Relaxed structures: SrAu2AgZn2

In SrAu2AgZn2, a fraction x of the Sr atoms was replaced by Ba. Every composition used one cell of 12 atoms with 2 of these sites, and the atoms and the lattice relaxed.

SrAu2AgZn2 (C2/m), relaxed in r2SCAN:
{"group": "C2/m", "cell": {"a": 7.759, "b": 4.497, "c": 7.099, "beta": 90.09}, "sites": [["Ag", "2c", 0, 0, 0.5], ["Au", "4i", 0.1661, 0.5, 0.7092], ["Sr", "2a", 0, 0, 0], ["Zn", "4i", 0.1678, 0.5, 0.3274]]}

SrAu2AgZn2 (C2/m), relaxed in PBEsol:
{"group": "C2/m", "cell": {"a": 7.711, "b": 4.471, "c": 6.96, "beta": 90.11}, "sites": [["Ag", "2c", 0, 0, 0.5], ["Au", "4i", 0.1662, 0.5, 0.7091], ["Sr", "2a", 0, 0, 0], ["Zn", "4i", 0.1678, 0.5, 0.3247]]}

SrAu2AgZn2 (C2/m), relaxed in r2SCAN+D3(BJ):
{"group": "C2/m", "cell": {"a": 7.725, "b": 4.477, "c": 6.984, "beta": 90.09}, "sites": [["Ag", "2c", 0, 0, 0.5], ["Au", "4i", 0.1662, 0.5, 0.7108], ["Sr", "2a", 0, 0, 0], ["Zn", "4i", 0.1677, 0.5, 0.3247]]}

SrAu2AgZn2 (C2/m), relaxed in HSE06:
{"group": "C2/m", "cell": {"a": 7.851, "b": 4.557, "c": 7.083, "beta": 90.09}, "sites": [["Ag", "2c", 0, 0, 0.5], ["Au", "4i", 0.1662, 0.5, 0.7095], ["Sr", "2a", 0, 0, 0], ["Zn", "4i", 0.1679, 0.5, 0.3272]]}

SrAu2AgZn2 (C2/m), relaxed in HISS:
{"group": "C2/m", "cell": {"a": 7.834, "b": 4.55, "c": 7.092, "beta": 90.11}, "sites": [["Ag", "2c", 0, 0, 0.5], ["Au", "4i", 0.1662, 0.5, 0.7077], ["Sr", "2a", 0, 0, 0], ["Zn", "4i", 0.1681, 0.5, 0.3275]]}

BaSrAu4Ag2Zn4 (C2/m), relaxed in PBEsol:
{"group": "C2/m", "cell": {"a": 16.266, "b": 4.476, "c": 7.741, "beta": 118.27}, "sites": [["Ag", "4i", 0.2484, 0.5, 0.7489], ["Au", "4i", 0.1462, 0, 0.8109], ["Au", "4i", 0.1498, 0.5, 0.3174], ["Ba", "2a", 0, 0, 0], ["Sr", "2d", 0, 0.5, 0.5], ["Zn", "4i", 0.164, 0, 0.4969], ["Zn", "4i", 0.1678, 0.5, 0]]}

BaSrAu4Ag2Zn4 (C2/m), relaxed in r2SCAN+D3(BJ):
{"group": "C2/m", "cell": {"a": 16.356, "b": 4.484, "c": 7.758, "beta": 118.17}, "sites": [["Ag", "4i", 0.2487, 0.5, 0.7493], ["Au", "4i", 0.1456, 0, 0.8098], ["Au", "4i", 0.1493, 0.5, 0.3172], ["Ba", "2a", 0, 0, 0], ["Sr", "2d", 0, 0.5, 0.5], ["Zn", "4i", 0.1642, 0, 0.4972], ["Zn", "4i", 0.1683, 0.5, 0.0004]]}

BaSrAu4Ag2Zn4 (C2/m), relaxed in HSE06:
{"group": "C2/m", "cell": {"a": 16.551, "b": 4.567, "c": 7.896, "beta": 118.35}, "sites": [["Ag", "4i", 0.2483, 0.5, 0.7483], ["Au", "4i", 0.1461, 0, 0.8104], ["Au", "4i", 0.1496, 0.5, 0.3174], ["Ba", "2a", 0, 0, 0], ["Sr", "2d", 0, 0.5, 0.5], ["Zn", "4i", 0.1651, 0, 0.4977], ["Zn", "4i", 0.1691, 0.5, 0.0013]]}

BaSrAu4Ag2Zn4 (C2/m), relaxed in HISS:
{"group": "C2/m", "cell": {"a": 16.548, "b": 4.562, "c": 7.88, "beta": 118.25}, "sites": [["Ag", "4i", 0.2484, 0.5, 0.7484], ["Au", "4i", 0.1471, 0, 0.8113], ["Au", "4i", 0.1505, 0.5, 0.3183], ["Ba", "2a", 0, 0, 0], ["Sr", "2d", 0, 0.5, 0.5], ["Zn", "4i", 0.1652, 0, 0.4976], ["Zn", "4i", 0.1692, 0.5, 0.0013]]}

BaAu2AgZn2 (C2/m), relaxed in r2SCAN:
{"group": "C2/m", "cell": {"a": 7.844, "b": 4.527, "c": 7.46, "beta": 90.06}, "sites": [["Ag", "2c", 0, 0, 0.5], ["Au", "4i", 0.1662, 0.5, 0.6989], ["Ba", "2a", 0, 0, 0], ["Zn", "4i", 0.1671, 0.5, 0.3394]]}

BaAu2AgZn2 (C2/m), relaxed in PBEsol:
{"group": "C2/m", "cell": {"a": 7.773, "b": 4.491, "c": 7.321, "beta": 90.06}, "sites": [["Ag", "2c", 0, 0, 0.5], ["Au", "4i", 0.1663, 0.5, 0.6993], ["Ba", "2a", 0, 0, 0], ["Zn", "4i", 0.1672, 0.5, 0.3367]]}

BaAu2AgZn2 (C2/m), relaxed in r2SCAN+D3(BJ):
{"group": "C2/m", "cell": {"a": 7.798, "b": 4.501, "c": 7.376, "beta": 90.05}, "sites": [["Ag", "2c", 0, 0, 0.5], ["Au", "4i", 0.1663, 0.5, 0.7001], ["Ba", "2a", 0, 0, 0], ["Zn", "4i", 0.167, 0.5, 0.3378]]}

BaAu2AgZn2 (C2/m), relaxed in HSE06:
{"group": "C2/m", "cell": {"a": 7.944, "b": 4.582, "c": 7.442, "beta": 90.02}, "sites": [["Ag", "2c", 0, 0, 0.5], ["Au", "4i", 0.1663, 0.5, 0.6996], ["Ba", "2a", 0, 0, 0], ["Zn", "4i", 0.1669, 0.5, 0.3392]]}
